Relaxed structures: Pt4Pd

The amount of Ni in strained Pt4Pd was varied, by putting it in place of one Pt atom (next to 2 Pd and 10 Pt) in cells of 35, 15 and 10 atoms. In each cell the atoms and the lattice normal to the strained plane relaxed.

Pt4Pd (C2/m), under +0.5% of biaxial strain in the (001) plane ({311} on the underlying cubic axes), relaxed in PBEsol:
{"group": "C2/m", "cell": {"a": 9.217, "b": 2.777, "c": 6.751, "beta": 119.98}, "sites": [["Pd", "2c", 0, 0, 0.5], ["Pt", "4i", 0.1012, 0.5, 0.9023], ["Pt", "4i", 0.1999, 0, 0.3022]]}

Ni substituting for Pt (next to 2 Pd and 10 Pt) in Pt4Pd (C2/m), under +0.5% of biaxial strain in the (001) plane ({311} on the underlying cubic axes), 3.57% Ni, spin-polarized, relaxed in PBEsol:
35
Lattice="0.0025 -5.8421 5.7956 6.9433 -4.6082 -0.014 5.5571 3.3742 5.8318" pbc="T T T"
Pt 5.562 -3.355 0.569
Pt 6.943 -5.463 1.735
Pt 2.783 -0.822 1.761
Pd 1.365 -2.929 2.866
Pd 4.163 -2.908 2.903
Pd 6.952 -2.915 2.913
Pd 2.794 1.686 2.924
Pt 2.767 -5.018 4.032
Pt 5.551 -5.026 4.029
Pt 8.341 -5.03 4.041
Pt 4.198 -0.399 4.097
Pt 6.933 -0.402 4.095
Pt 4.157 -7.108 5.231
Pt 6.939 -7.115 5.219
Pt 2.776 -2.496 5.233
Pt 5.559 -2.463 5.249
Pt 8.347 -2.502 5.245
Pt 11.133 -2.528 5.267
Pt 1.396 -4.595 6.374
Pt 4.17 -4.566 6.362
Pt 6.94 -4.573 6.359
Pt 9.753 -4.582 6.373
Ni 5.558 0.025 6.372
Pt 8.306 0.027 6.394
Pt 8.343 -6.662 7.548
Pt 6.924 -2.027 7.549
Pt 5.565 -6.655 7.564
Pt 9.713 -2.053 7.568
Pt 4.184 -2.022 7.551
Pd 8.33 -4.155 8.712
Pd 11.12 -4.162 8.689
Pd 5.562 -4.14 8.706
Pt 9.724 -6.252 9.86
Pt 5.554 -1.656 9.876
Pt 6.926 -3.767 11.075

Ni substituting for Pt (next to 2 Pd and 10 Pt) in Pt4Pd (C2/m), under +0.5% of biaxial strain in the (001) plane ({311} on the underlying cubic axes), 8.33% Ni, spin-polarized, relaxed in PBEsol:
15
Lattice="-4.166 -4.6083 -0.0217 4.166 -4.6083 -0.0217 0 3.3805 5.7938" pbc="T T T"
Ni 0 -3.351 0.531
Pt -2.742 -3.349 0.548
Pt 2.742 -3.349 0.548
Pt -1.373 -5.396 1.706
Pt 1.373 -5.396 1.706
Pt 0 -0.83 1.737
Pd 0 -7.509 2.833
Pd -1.373 -2.915 2.863
Pd 1.373 -2.915 2.863
Pt 0 -5.028 4.022
Pt -1.368 -0.403 4.048
Pt 1.368 -0.403 4.048
Pt -2.797 -2.526 5.219
Pt 0 -2.481 5.213
Pt 2.797 -2.526 5.219

Ni substituting for Pt (next to 2 Pd and 10 Pt) in Pt4Pd (C2/m), under +0.5% of biaxial strain in the (001) plane ({311} on the underlying cubic axes), 12.5% Ni, spin-polarized, relaxed in PBEsol:
10
Lattice="-1.3886 4.6084 0.0372 -5.5546 0 -0.0039 1.3928 -1.2065 5.7311" pbc="T T T"
Ni -4.168 1.258 0.549
Pt -1.386 1.26 0.573
Pt -4.177 3.819 1.749
Pt -1.371 3.835 1.747
Pd -5.541 1.714 2.859
Pd -2.789 1.713 2.856
Pt -4.146 -0.394 4.027
Pt -1.4 -0.401 4.029
Pt -4.149 2.114 5.215
Pt -1.402 2.091 5.217
